Orthorhombic Au4NiGa from first principles

Au4NiGa was modelled from Au4CuGa (Cmmm) by replacing Cu by Ni.

How was it computed?
r2SCAN: meta-GGA DFT, gave the structure
HSE12: hybrid DFT, relaxed for itself
PBEsol: plane-wave DFT, relaxed for itself

Computing times, on virtual CPUs of a shared Intel Xeon server
Method | k-points | One run
r2SCAN | 10×10×9 | 2.6 min on 1 CPU
PBEsol | 10×10×9 | 1.8 min on 1 CPU
r2SCAN+rVV10 | 10×10×9 | 96 s on 1 CPU
HSE12 | 8×8×7 | 66 s on 6 CPUs
PBEsol+DMFT (w2dynamics) | 10×8×10 | not given
One run is the wall time to compute the 6-atom cell from scratch, at fixed geometry with those k-points, plus any analysis of its bands, orbitals and charges, which differs between methods. DMFT's k-points and times are for primitive cells, which can have fewer atoms, and one run covers its bands and all the iterations of its loop.

A machine-learned potential finds that this structure, once disturbed, distorts and gains at least 6 meV per atom. The properties listed below are for a state with no moment on Ni. HSE12 tends to make a metal's bands too wide and its moments too large, so a GGA is often nearer to measurement. HSE12 is a refit of the screened hybrid HSE06, with more exact exchange. The density of states is a broadened average over interpolated bands, and can be 20% or more from the value at the Fermi level itself.

Where are the atoms?
data_Au4NiGa
_symmetry_space_group_name_H-M 'Cmmm'
_symmetry_Int_Tables_number 65
_cell_length_a 3.952
_cell_length_b 11.714
_cell_length_c 4.111
_cell_angle_alpha 90
_cell_angle_beta 90
_cell_angle_gamma 90
loop_
_atom_site_label
_atom_site_fract_x
_atom_site_fract_y
_atom_site_fract_z
Ni1 0 0 0
Ga1 0 0.5 0.5
Au1 0 0.3417 0
Au2 0 0.1518 0.5

What does the calculation predict?
Formation energy (eV/atom): r2SCAN gives −0.052, PBEsol gives −0.091
Volume per atom (Å³): r2SCAN gives 15.86, HSE12 gives 15.85, PBEsol gives 15.50
Bulk modulus (GPa): r2SCAN gives 152, PBEsol gives 167
Density of states at E_F (states/eV per atom): r2SCAN gives 0.38, HSE12 gives 0.27, PBEsol gives 0.39
Shear modulus (GPa): r2SCAN gives 25, PBEsol gives 28
Debye temperature from elasticity (K): r2SCAN gives 167, PBEsol gives 176

It has no band gap in r2SCAN. It has none in HSE12 either. Dynamical mean-field theory (PBEsol+DMFT in w2dynamics; U = 8.5 eV and J = 0.93 eV on Ni d) describes the paramagnet at 600 K. Such results depend on U and J. The paramagnet is a Fermi liquid. It has a mass enhancement of 1.3 and no large unscreened d moment.

What is known of its stability?
At 0 K, PBEsol finds no imaginary vibration at the zone centre.